Relaxed structures: Sr4SSe3

In Sr4SSe3, every Sr atom was replaced by Ca or Ba. Each began in the structure of Sr4SSe3, and the atoms and the lattice relaxed within its symmetry.

Sr4SSe3 (P4/mmm), relaxed in LDA (VASP):
{"group": "P4/mmm", "cell": {"a": 4.303, "c": 12.161}, "sites": [["S", "1d", 0.5, 0.5, 0.5], ["Se", "1c", 0.5, 0.5, 0], ["Se", "2g", 0, 0, 0.2513], ["Sr", "1a", 0, 0, 0], ["Sr", "1b", 0, 0, 0.5], ["Sr", "2h", 0.5, 0.5, 0.2549]]}

Sr4SSe3 (P4/mmm), relaxed in TM (VASP):
{"group": "P4/mmm", "cell": {"a": 4.375, "c": 12.366}, "sites": [["S", "1d", 0.5, 0.5, 0.5], ["Se", "1c", 0.5, 0.5, 0], ["Se", "2g", 0, 0, 0.2514], ["Sr", "1a", 0, 0, 0], ["Sr", "1b", 0, 0, 0.5], ["Sr", "2h", 0.5, 0.5, 0.2549]]}

Ca4SSe3 (P4/mmm), relaxed in r2SCAN (our DFT code):
{"group": "P4/mmm", "cell": {"a": 4.157, "c": 11.749}, "sites": [["Ca", "1a", 0, 0, 0], ["Ca", "1b", 0, 0, 0.5], ["Ca", "2h", 0.5, 0.5, 0.2557], ["S", "1d", 0.5, 0.5, 0.5], ["Se", "1c", 0.5, 0.5, 0], ["Se", "2g", 0, 0, 0.2519]]}

Ca4SSe3 (P4/mmm), relaxed in PBEsol (our DFT code):
{"group": "P4/mmm", "cell": {"a": 4.112, "c": 11.619}, "sites": [["Ca", "1a", 0, 0, 0], ["Ca", "1b", 0, 0, 0.5], ["Ca", "2h", 0.5, 0.5, 0.2558], ["S", "1d", 0.5, 0.5, 0.5], ["Se", "1c", 0.5, 0.5, 0], ["Se", "2g", 0, 0, 0.2517]]}

Ca4SSe3 (P4/mmm), relaxed in TM (VASP):
{"group": "P4/mmm", "cell": {"a": 4.139, "c": 11.692}, "sites": [["Ca", "1a", 0, 0, 0], ["Ca", "1b", 0, 0, 0.5], ["Ca", "2h", 0.5, 0.5, 0.2553], ["S", "1d", 0.5, 0.5, 0.5], ["Se", "1c", 0.5, 0.5, 0], ["Se", "2g", 0, 0, 0.2515]]}

Ba4SSe3 (P4/mmm), relaxed in r2SCAN (our DFT code):
{"group": "P4/mmm", "cell": {"a": 4.664, "c": 13.183}, "sites": [["Ba", "1a", 0, 0, 0], ["Ba", "1b", 0, 0, 0.5], ["Ba", "2h", 0.5, 0.5, 0.2545], ["S", "1d", 0.5, 0.5, 0.5], ["Se", "1c", 0.5, 0.5, 0], ["Se", "2g", 0, 0, 0.2515]]}

Ba4SSe3 (P4/mmm), relaxed in PBEsol (our DFT code):
{"group": "P4/mmm", "cell": {"a": 4.595, "c": 12.988}, "sites": [["Ba", "1a", 0, 0, 0], ["Ba", "1b", 0, 0, 0.5], ["Ba", "2h", 0.5, 0.5, 0.2545], ["S", "1d", 0.5, 0.5, 0.5], ["Se", "1c", 0.5, 0.5, 0], ["Se", "2g", 0, 0, 0.2513]]}

Ba4SSe3 (P4/mmm), relaxed in LDA (VASP):
{"group": "P4/mmm", "cell": {"a": 4.552, "c": 12.867}, "sites": [["Ba", "1a", 0, 0, 0], ["Ba", "1b", 0, 0, 0.5], ["Ba", "2h", 0.5, 0.5, 0.2544], ["S", "1d", 0.5, 0.5, 0.5], ["Se", "1c", 0.5, 0.5, 0], ["Se", "2g", 0, 0, 0.2512]]}

Ba4SSe3 (P4/mmm), relaxed in TM (VASP):
{"group": "P4/mmm", "cell": {"a": 4.63, "c": 13.087}, "sites": [["Ba", "1a", 0, 0, 0], ["Ba", "1b", 0, 0, 0.5], ["Ba", "2h", 0.5, 0.5, 0.2544], ["S", "1d", 0.5, 0.5, 0.5], ["Se", "1c", 0.5, 0.5, 0], ["Se", "2g", 0, 0, 0.2513]]}

Ba4SSe3 (P4/mmm), held on the lattice of Sr4SSe3, relaxed in r2SCAN (our DFT code):
{"group": "P4/mmm", "cell": {"a": 4.398, "c": 12.431}, "sites": [["Ba", "1a", 0, 0, 0], ["Ba", "1b", 0, 0, 0.5], ["Ba", "2h", 0.5, 0.5, 0.254], ["S", "1d", 0.5, 0.5, 0.5], ["Se", "1c", 0.5, 0.5, 0], ["Se", "2g", 0, 0, 0.2505]]}

Ba4SSe3 (P4/mmm), held on the lattice of Sr4SSe3, relaxed in PBEsol (our DFT code):
{"group": "P4/mmm", "cell": {"a": 4.344, "c": 12.278}, "sites": [["Ba", "1a", 0, 0, 0], ["Ba", "1b", 0, 0, 0.5], ["Ba", "2h", 0.5, 0.5, 0.2541], ["S", "1d", 0.5, 0.5, 0.5], ["Se", "1c", 0.5, 0.5, 0], ["Se", "2g", 0, 0, 0.2503]]}

Ba4SSe3 (P4/mmm), held on the lattice of Sr4SSe3, relaxed in TM (VASP):
{"group": "P4/mmm", "cell": {"a": 4.375, "c": 12.366}, "sites": [["Ba", "1a", 0, 0, 0], ["Ba", "1b", 0, 0, 0.5], ["Ba", "2h", 0.5, 0.5, 0.254], ["S", "1d", 0.5, 0.5, 0.5], ["Se", "1c", 0.5, 0.5, 0], ["Se", "2g", 0, 0, 0.2503]]}

Ba4SSe3 (P4/mmm), held on the lattice of Sr4SSe3, relaxed in LDA (SIESTA):
{"group": "P4/mmm", "cell": {"a": 4.302, "c": 12.16}, "sites": [["Ba", "1a", 0, 0, 0], ["Ba", "1b", 0, 0, 0.5], ["Ba", "2h", 0.5, 0.5, 0.2539], ["S", "1d", 0.5, 0.5, 0.5], ["Se", "1c", 0.5, 0.5, 0], ["Se", "2g", 0, 0, 0.2502]]}
